Relaxed structures: NaI3O8

The amount of P in NaI3O8 was varied, by putting it in place of one O atom (site 4 of 4) in cells of 48 and 24 atoms. In each cell the atoms and the lattice relaxed.

NaI3O8 (P-4), relaxed in HSE06:
{"group": "P-4", "cell": {"a": 8.243, "c": 5.849}, "sites": [["I", "2g", 0, 0.5, 0.126], ["I", "4h", 0.2256, 0.2452, 0.6199], ["Na", "1a", 0, 0, 0], ["Na", "1c", 0.5, 0.5, 0], ["O", "4h", 0.013, 0.2214, 0.6619], ["O", "4h", 0.0815, 0.7325, 0.1548], ["O", "4h", 0.1649, 0.452, 0.3172], ["O", "4h", 0.2651, 0.4145, 0.8018]]}

NaI3O8 (P-4), relaxed in PBEsol:
{"group": "P-4", "cell": {"a": 8.043, "c": 5.741}, "sites": [["I", "2g", 0, 0.5, 0.1041], ["I", "4h", 0.2271, 0.2493, 0.6089], ["Na", "1a", 0, 0, 0], ["Na", "1c", 0.5, 0.5, 0], ["O", "4h", 0.0054, 0.2246, 0.653], ["O", "4h", 0.0862, 0.7381, 0.1412], ["O", "4h", 0.1719, 0.4506, 0.3068], ["O", "4h", 0.2598, 0.43, 0.7935]]}

NaI3O8 (P-4), relaxed in r2SCAN:
{"group": "P-4", "cell": {"a": 8.152, "c": 5.766}, "sites": [["I", "2g", 0, 0.5, 0.1063], ["I", "4h", 0.2298, 0.2482, 0.6132], ["Na", "1a", 0, 0, 0], ["Na", "1c", 0.5, 0.5, 0], ["O", "4h", 0.0131, 0.2256, 0.6584], ["O", "4h", 0.0887, 0.7343, 0.1416], ["O", "4h", 0.1674, 0.4474, 0.3022], ["O", "4h", 0.268, 0.4269, 0.788]]}

P substituting for O (site 4 of 4) in NaI3O8 (P-4), 3.12% P, spin-polarized, relaxed in HSE06:
48
Lattice="0.0149 -8.3892 5.9536 8.3625 -0.0676 5.8803 -8.3855 -0.0147 5.9134" pbc="T T T"
O -0.057 -1.833 1.942
I 2.057 -1.838 3.643
O 1.744 -0.099 3.84
O -1.341 -3.805 3.963
O 3.393 -2.041 4.811
O 0.673 -2.259 4.927
O -0.632 -6.117 4.968
I 0.022 -4.179 5.078
Na -0.04 -0.063 5.875
Na 3.965 -3.605 6.343
I -4.213 -0.118 6.733
I 4.202 -0.086 6.675
O -2.254 -0.746 6.874
O 6.149 -0.698 6.854
O -2.228 -3.488 7.039
O 6.186 -3.439 7.019
O 2.308 -4.997 7.104
O 3.806 -1.517 7.697
O 0.191 -6.562 7.851
O -0.118 -1.924 7.868
O -4.604 -1.441 7.939
O -3.808 -7.111 7.972
I -1.869 -2.126 8.134
I 6.563 -2.081 8.121
I 1.931 -6.388 8.16
I -1.99 -6.61 9.502
I 6.335 -6.604 9.608
I 2.012 -1.982 9.577
O -1.702 -8.369 9.802
O -1.341 -3.874 9.848
O 1.868 -0.223 9.807
O 1.359 -4.664 9.934
O -7.011 -4.609 9.882
O 3.403 -2.357 10.63
O 4.98 -6.243 10.713
O -0.721 -6.171 10.899
P -3.906 -6.125 10.853
O 0.649 -2.32 10.857
I -0.029 -4.263 11.009
Na -8.354 -8.37 11.849
Na 4.166 -4.284 11.8
O -6.097 -7.784 12.795
O 2.292 -7.835 12.77
O 2.229 -5.083 12.942
O 0.125 -6.671 13.741
O -3.81 -7.179 13.855
I 1.865 -6.445 14.031
O -1.81 -8.357 15.813

P substituting for O (site 4 of 4) in NaI3O8 (P-4), 3.12% P, spin-polarized, relaxed in PBEsol:
48
Lattice="0.0278 -8.1674 5.8292 8.1586 -0.0488 5.8004 -8.144 -0.0079 5.78" pbc="T T T"
O 0.051 -1.79 1.956
I 2.105 -1.792 3.508
O -1.732 -0.036 3.745
O 1.763 -0.032 3.745
O -1.351 -3.694 3.94
O 3.464 -1.946 4.711
O -0.651 -6.018 4.945
O 0.711 -2.169 4.928
I 0.033 -4.05 5.103
Na 0.011 -0.054 5.769
Na 3.939 -3.518 6.236
I -4.081 -0.093 6.431
I 4.107 -0.048 6.465
O -2.111 -0.723 6.654
O 6.07 -0.661 6.681
O -2.098 -3.486 6.926
O 6.138 -3.431 6.909
O 2.199 -4.762 6.962
O 3.741 -1.484 7.57
O -3.7 -6.824 7.753
O 0.141 -6.385 7.771
O -0.022 -1.875 7.778
O -4.445 -1.437 7.773
I -1.808 -2.071 8.028
I 6.435 -2.029 8.042
I 1.915 -6.189 8.055
I -1.93 -6.405 9.258
I 2.009 -1.917 9.338
I 6.16 -6.412 9.392
O 1.874 -0.126 9.594
O -6.745 -4.504 9.725
O -1.355 -3.797 9.719
O 1.402 -4.53 9.776
O 3.436 -2.251 10.407
O 4.74 -6.128 10.495
P -3.935 -5.991 10.568
O 0.656 -2.198 10.712
O -0.696 -6.072 10.772
I -0.002 -4.148 10.919
Na 4.087 -4.16 11.599
O -5.962 -7.567 12.451
O 2.205 -7.581 12.465
O 2.128 -4.804 12.741
O -3.672 -6.896 13.47
O 0.059 -6.448 13.557
I 1.831 -6.209 13.846
O -1.754 -8.197 15.432
Na 0.061 -8.196 17.37

P substituting for O (site 4 of 4) in NaI3O8 (P-4), 3.12% P, spin-polarized, relaxed in r2SCAN:
48
Lattice="0.0098 -8.2928 5.8545 8.2936 -0.0459 5.8048 -8.3085 -0.0115 5.8261" pbc="T T T"
O -0.047 -1.834 1.917
I 2.089 -1.843 3.532
O 1.768 -0.096 3.768
O -1.34 -3.74 3.963
O 3.466 -2.042 4.671
O 0.72 -2.223 4.921
O -0.662 -6.079 4.951
I 0.032 -4.118 5.097
Na -0.019 -0.064 5.791
Na 3.935 -3.54 6.269
I -4.189 -0.096 6.523
I 4.169 -0.049 6.501
O -2.221 -0.742 6.705
O 6.117 -0.684 6.711
O 2.267 -4.864 7.025
O -2.212 -3.503 6.974
O 6.128 -3.451 6.963
O 3.76 -1.481 7.55
O -3.777 -6.985 7.785
O 0.169 -6.463 7.761
O -0.112 -1.893 7.764
O -4.59 -1.45 7.757
I -1.876 -2.094 8.039
I 6.494 -2.055 8.043
I 1.924 -6.295 8.064
I -1.97 -6.498 9.339
I 2.019 -1.956 9.403
I 6.266 -6.494 9.452
O -1.71 -8.273 9.652
O 1.898 -0.184 9.659
O -6.926 -4.584 9.796
O 1.378 -4.608 9.844
O -1.335 -3.806 9.768
O 3.455 -2.337 10.414
O 4.868 -6.153 10.534
P -3.927 -6.01 10.653
O -0.719 -6.12 10.798
O 0.686 -2.249 10.761
I -0.012 -4.197 10.944
Na 4.129 -4.214 11.645
Na -8.289 -8.282 11.662
O -6.087 -7.662 12.535
O 2.237 -7.69 12.513
O 2.189 -4.922 12.791
O -3.791 -7.078 13.596
O 0.09 -6.551 13.558
I 1.844 -6.33 13.852
O -1.817 -8.262 15.561

P substituting for O (site 4 of 4) in NaI3O8 (P-4), 6.25% P, spin-polarized, relaxed in HSE06:
24
Lattice="0.0272 0.0823 -5.9092 -8.5102 0.0581 0.0408 -0.0579 8.4708 -0.1125" pbc="T T T"
Na -4.531 4.98 -5.479
I -4.256 8.459 -5.141
O -2.273 7.897 -4.986
O -6.099 0.695 -4.929
O -2.255 5.162 -4.911
O -6.115 3.465 -4.765
O -8.268 1.904 -4.069
O -0.095 6.66 -4.096
O -4.658 7.039 -4.065
I -1.837 6.478 -3.778
O -3.874 1.237 -3.736
I -6.544 2.102 -3.7
I -2.02 1.807 -2.371
I -6.511 6.684 -2.301
O -1.348 4.623 -2.154
O -6.755 8.436 -2.12
O -1.676 0.072 -2.004
O -7.157 3.906 -1.986
O -5.171 6.425 -1.152
O -7.905 6.275 -1.074
O -0.711 2.342 -1.031
I -0.049 4.249 -0.978
P -3.867 2.367 -0.945
Na -0.007 0.012 -0.042

P substituting for O (site 4 of 4) in NaI3O8 (P-4), 6.25% P, spin-polarized, relaxed in PBEsol:
24
Lattice="-0.0437 0.0689 -5.8036 -8.2531 0.0544 -0.0614 -0.0549 8.2497 -0.0946" pbc="T T T"
Na -4.383 4.832 -5.42
I -4.181 8.253 -5.223
O -6.034 0.641 -4.978
O -2.154 7.718 -4.964
O -2.128 4.95 -4.865
O -6.048 3.446 -4.772
O -8.153 1.843 -3.998
O -8.275 6.532 -4.009
O -4.537 6.825 -3.991
O -3.826 1.313 -3.808
I -1.803 6.305 -3.682
I -6.398 2.073 -3.641
I -2.015 1.769 -2.383
I -6.261 6.49 -2.404
O -6.513 8.268 -2.165
O -1.817 8.236 -2.105
O -6.928 3.781 -2.021
O -1.426 4.46 -2.038
O -4.918 6.252 -1.206
P -3.997 2.254 -1.051
O -7.69 6.13 -1.076
O -0.758 2.188 -0.918
I -0.08 4.142 -0.835
Na -8.208 0.082 -0.12

P substituting for O (site 4 of 4) in NaI3O8 (P-4), 6.25% P, spin-polarized, relaxed in r2SCAN:
24
Lattice="0.028 0.061 -5.8243 -8.4391 0.0515 0.0417 -0.0512 8.3903 -0.0814" pbc="T T T"
Na -4.49 4.916 -5.357
I -4.228 8.377 -5.12
O -6.098 0.683 -4.911
O -2.227 7.825 -4.934
O -2.226 5.058 -4.82
O -6.114 3.474 -4.68
O -8.24 1.876 -3.969
O -0.074 6.584 -4.018
O -4.621 6.944 -4.001
O -3.871 1.232 -3.705
I -1.827 6.399 -3.685
I -6.499 2.079 -3.613
I -2.001 1.789 -2.349
I -6.421 6.588 -2.29
O -1.335 4.559 -2.063
O -6.653 8.352 -2.069
O -1.688 0.037 -1.969
O -7.058 3.842 -1.895
O -5.049 6.318 -1.164
O -0.696 2.265 -0.958
O -7.806 6.217 -0.989
P -3.874 2.371 -0.944
I -0.025 4.199 -0.867
Na -8.479 8.441 -0.08
